Relaxed structures: Mn2Fe3Ni2

Films of Mn2Fe3Ni2 with (100) faces were cut to different thicknesses. Each has the bulk's composition, and bare surfaces. Indices refer to the conventional cell of the ordered crystal (C2/m). The in-plane lattice was held at the bulk's, and all atoms relaxed.

The (100) surface of Mn2Fe3Ni2 (C2/m), 4.9 Å film, spin-polarized, not the ground state, relaxed in PBEsol:
7
Lattice="2.4155 0 0 0 5.9887 0 0 0 17.2804" pbc="T T F"
Fe 1.208 4.07 6.573
Ni 0 1.972 7.197
Mn 1.208 0.026 7.991
Fe 0 3.955 8.64
Mn 1.208 1.895 9.289
Ni 0 5.938 10.084
Fe 1.208 3.841 10.707

The (100) surface of Mn2Fe3Ni2 (C2/m), 9.9 Å film, spin-polarized, not the ground state, relaxed in PBEsol (doubtful):
14
Lattice="2.4155 0 0 0 5.9887 0 0 0 22.2204" pbc="T T F"
Fe 1.208 4.055 6.57
Ni 0 1.98 7.209
Mn 1.208 0.003 7.92
Fe 0 3.935 8.661
Mn 1.208 1.971 9.336
Ni 0 5.938 10.028
Fe 1.208 3.903 10.783
Fe 0 1.974 11.437
Ni 1.208 5.927 12.192
Mn 0 3.906 12.884
Fe 1.208 1.942 13.559
Mn 0 5.874 14.301
Ni 1.208 3.897 15.011
Fe 0 1.823 15.65

The (100) surface of Mn2Fe3Ni2 (C2/m), 14.8 Å film, spin-polarized, not the ground state, relaxed in PBEsol (doubtful):
21
Lattice="2.4155 0 0 0 5.9887 0 0 0 27.1603" pbc="T T F"
Fe 1.208 3.983 6.588
Ni 0 1.95 7.23
Mn 1.208 5.931 7.852
Fe 0 3.957 8.682
Mn 1.208 1.975 9.357
Ni 0 5.951 10.014
Fe 1.208 3.881 10.777
Fe 0 1.999 11.441
Ni 1.208 5.927 12.175
Mn 0 3.889 12.871
Fe 1.208 1.922 13.58
Mn 0 5.943 14.289
Ni 1.208 3.905 14.986
Fe 0 1.845 15.719
Fe 1.208 5.952 16.383
Ni 0 3.881 17.146
Mn 1.208 1.869 17.803
Fe 0 5.875 18.478
Mn 1.208 3.901 19.309
Ni 0 1.894 19.93
Fe 1.208 5.849 20.572
